Relaxed structures: MgO

A uniaxial stress strained MgO along [0001]. Positive strain is tensile. The atoms and the rest of the lattice relaxed, so that the only stress is the imposed one.

MgO (P63/mmc), +0.75% uniaxial strain along [0001], relaxed in PBE (VASP):
{"group": "P6_3/mmc", "cell": {"a": 3.51, "c": 4.262}, "sites": [["Mg", "2c", "1/3", "2/3", 0.25], ["O", "2d", "1/3", "2/3", 0.75]]}

MgO (P63/mmc), +1.5% uniaxial strain along [0001], relaxed in PBE (VASP):
{"group": "P6_3/mmc", "cell": {"a": 3.504, "c": 4.294}, "sites": [["Mg", "2c", "1/3", "2/3", 0.25], ["O", "2d", "1/3", "2/3", 0.75]]}

MgO (P63/mmc), +2.25% uniaxial strain along [0001], relaxed in PBE (VASP):
{"group": "P6_3/mmc", "cell": {"a": 3.498, "c": 4.326}, "sites": [["Mg", "2c", "1/3", "2/3", 0.25], ["O", "2d", "1/3", "2/3", 0.75]]}

MgO (P63/mmc), +2.25% uniaxial strain along [0001], other dimensions held, relaxed in PBE (VASP):
{"group": "P6_3/mmc", "cell": {"a": 3.517, "c": 4.326}, "sites": [["Mg", "2c", "1/3", "2/3", 0.25], ["O", "2d", "1/3", "2/3", 0.75]]}
